Relaxed structures: Al4PAsSb2

One point defect at a time was put into Al4PAsSb2: Al vacancy (next to 1 P and 3 Sb); Sb-on-P antisite. The perfect cell has 32 atoms. Its lattice was held, and the atoms relaxed.

Al4PAsSb2 (R3m), relaxed in r2SCAN (VASP):
{"group": "R3m", "cell": {"a": 4.154, "c": 40.852}, "sites": [["Al", "3a", 0, 0, 0.2428], ["Al", "3a", 0, 0, 0.5014], ["Al", "3a", 0, 0, 0.7558], ["Al", "3a", 0, 0, 0.9993], ["As", "3a", 0, 0, 0.4411], ["P", "3a", 0, 0, 0.1847], ["Sb", "3a", 0, 0, 0.6906], ["Sb", "3a", 0, 0, 0.9343]]}

Al4PAsSb2 (R3m), relaxed in r2SCAN+rVV10 (VASP):
{"group": "R3m", "cell": {"a": 4.144, "c": 40.767}, "sites": [["Al", "3a", 0, 0, 0.2427], ["Al", "3a", 0, 0, 0.5015], ["Al", "3a", 0, 0, 0.7559], ["Al", "3a", 0, 0, 0.9993], ["As", "3a", 0, 0, 0.4411], ["P", "3a", 0, 0, 0.1846], ["Sb", "3a", 0, 0, 0.6907], ["Sb", "3a", 0, 0, 0.9343]]}

A neutral Al vacancy (next to 1 P and 3 Sb) in Al4PAsSb2 (R3m), 32-atom cell, spin-polarized, relaxed in r2SCAN (VASP):
{"group": "R3m", "cell": {"a": 8.308, "c": 40.852}, "sites": [["Al", "3a", 0, 0, 0.0007], ["Al", "3a", 0, 0, 0.2443], ["Al", "3a", 0, 0, 0.4977], ["Al", "9b", 0.0014, 0.5007, 0.4974], ["Al", "9b", 0.1667, 0.3333, 0.5767], ["Al", "9b", 0.1676, 0.3352, 0.3363], ["Al", "9b", 0.1696, 0.3392, 0.0895], ["As", "3a", 0, 0, 0.5582], ["As", "9b", 0.167, 0.334, 0.8917], ["P", "3a", 0, 0, 0.8171], ["P", "9b", 0.1667, 0.3334, 0.1478], ["Sb", "3a", 0, 0, 0.0656], ["Sb", "3a", 0, 0, 0.3104], ["Sb", "9b", 0.0022, 0.5011, 0.3089], ["Sb", "9b", 0.1863, 0.3726, 0.4012]]}

A neutral Al vacancy (next to 1 P and 3 Sb) in Al4PAsSb2 (R3m), 32-atom cell, spin-polarized, relaxed in PBEsol (VASP) (doubtful):
{"group": "R3m", "cell": {"a": 8.297, "c": 40.794}, "sites": [["Al", "3a", 0, 0, 0.0009], ["Al", "3a", 0, 0, 0.2443], ["Al", "3a", 0, 0, 0.4973], ["Al", "9b", 0.0069, 0.5034, 0.4968], ["Al", "9b", 0.1668, 0.3337, 0.5764], ["Al", "9b", 0.1679, 0.3358, 0.3373], ["Al", "9b", 0.1713, 0.3425, 0.0895], ["As", "3a", 0, 0, 0.5581], ["As", "9b", 0.1671, 0.3343, 0.8915], ["P", "3a", 0, 0, 0.8136], ["P", "9b", 0.0001, 0.5001, 0.8146], ["Sb", "3a", 0, 0, 0.0659], ["Sb", "3a", 0, 0, 0.3109], ["Sb", "9b", 0.0032, 0.5016, 0.3089], ["Sb", "9b", 0.1926, 0.3853, 0.4023]]}

A neutral Al vacancy (next to 1 P and 3 Sb) in Al4PAsSb2 (R3m), 32-atom cell, spin-polarized, relaxed in r2SCAN+rVV10 (VASP):
{"group": "R3m", "cell": {"a": 8.288, "c": 40.767}, "sites": [["Al", "3a", 0, 0, 0.0008], ["Al", "3a", 0, 0, 0.2443], ["Al", "3a", 0, 0, 0.4976], ["Al", "9b", 0.0023, 0.5011, 0.4973], ["Al", "9b", 0.1667, 0.3335, 0.5765], ["Al", "9b", 0.1678, 0.3356, 0.3366], ["Al", "9b", 0.1701, 0.3401, 0.0894], ["As", "3a", 0, 0, 0.5582], ["As", "9b", 0.1671, 0.3342, 0.8917], ["P", "3a", 0, 0, 0.8165], ["P", "9b", 0.1667, 0.3334, 0.1478], ["Sb", "3a", 0, 0, 0.0656], ["Sb", "3a", 0, 0, 0.3106], ["Sb", "9b", 0.0024, 0.5012, 0.3088], ["Sb", "9b", 0.1884, 0.3767, 0.4015]]}

A neutral Sb-on-P antisite in Al4PAsSb2 (R3m), 32-atom cell, relaxed in r2SCAN (VASP):
{"group": "R3m", "cell": {"a": 8.308, "c": 40.852}, "sites": [["Al", "3a", 0, 0, 0.0006], ["Al", "3a", 0, 0, 0.2454], ["Al", "3a", 0, 0, 0.4994], ["Al", "3a", 0, 0, 0.751], ["Al", "9b", 0.0015, 0.5008, 0.7575], ["Al", "9b", 0.002, 0.501, 0.0002], ["Al", "9b", 0.1668, 0.3337, 0.5776], ["Al", "9b", 0.1764, 0.3528, 0.8332], ["As", "3a", 0, 0, 0.5594], ["As", "9b", 0.1683, 0.3367, 0.8932], ["P", "9b", 0.0003, 0.5001, 0.8156], ["Sb", "3a", 0, 0, 0.0657], ["Sb", "3a", 0, 0, 0.3093], ["Sb", "3a", 0, 0, 0.8146], ["Sb", "9b", 0, 0.5, 0.3095], ["Sb", "9b", 0.0071, 0.5036, 0.0647]]}

A neutral Sb-on-P antisite in Al4PAsSb2 (R3m), 32-atom cell, relaxed in PBEsol (VASP):
{"group": "R3m", "cell": {"a": 8.297, "c": 40.794}, "sites": [["Al", "3a", 0, 0, 0.0007], ["Al", "3a", 0, 0, 0.2453], ["Al", "3a", 0, 0, 0.4993], ["Al", "3a", 0, 0, 0.7508], ["Al", "9b", 0.0017, 0.5008, 0.7576], ["Al", "9b", 0.0022, 0.5011, 0.0002], ["Al", "9b", 0.1669, 0.3338, 0.5776], ["Al", "9b", 0.1764, 0.3528, 0.8331], ["As", "3a", 0, 0, 0.5595], ["As", "9b", 0.1683, 0.3365, 0.8932], ["P", "9b", 0.1668, 0.3336, 0.1491], ["Sb", "3a", 0, 0, 0.0657], ["Sb", "3a", 0, 0, 0.3092], ["Sb", "3a", 0, 0, 0.8145], ["Sb", "9b", 0, 0.5, 0.3094], ["Sb", "9b", 0.0079, 0.504, 0.0647]]}

A neutral Sb-on-P antisite in Al4PAsSb2 (R3m), 32-atom cell, relaxed in r2SCAN+rVV10 (VASP):
{"group": "R3m", "cell": {"a": 8.288, "c": 40.767}, "sites": [["Al", "3a", 0, 0, 0.0006], ["Al", "3a", 0, 0, 0.2454], ["Al", "3a", 0, 0, 0.4993], ["Al", "3a", 0, 0, 0.7509], ["Al", "9b", 0.0017, 0.5008, 0.7576], ["Al", "9b", 0.002, 0.501, 0.0002], ["Al", "9b", 0.1668, 0.3336, 0.5776], ["Al", "9b", 0.1764, 0.3528, 0.8333], ["As", "3a", 0, 0, 0.5593], ["As", "9b", 0.1683, 0.3366, 0.8933], ["P", "9b", 0.0001, 0.5001, 0.8157], ["Sb", "3a", 0, 0, 0.0656], ["Sb", "3a", 0, 0, 0.3093], ["Sb", "3a", 0, 0, 0.8146], ["Sb", "9b", 0.0001, 0.5, 0.3094], ["Sb", "9b", 0.0075, 0.5038, 0.0647]]}
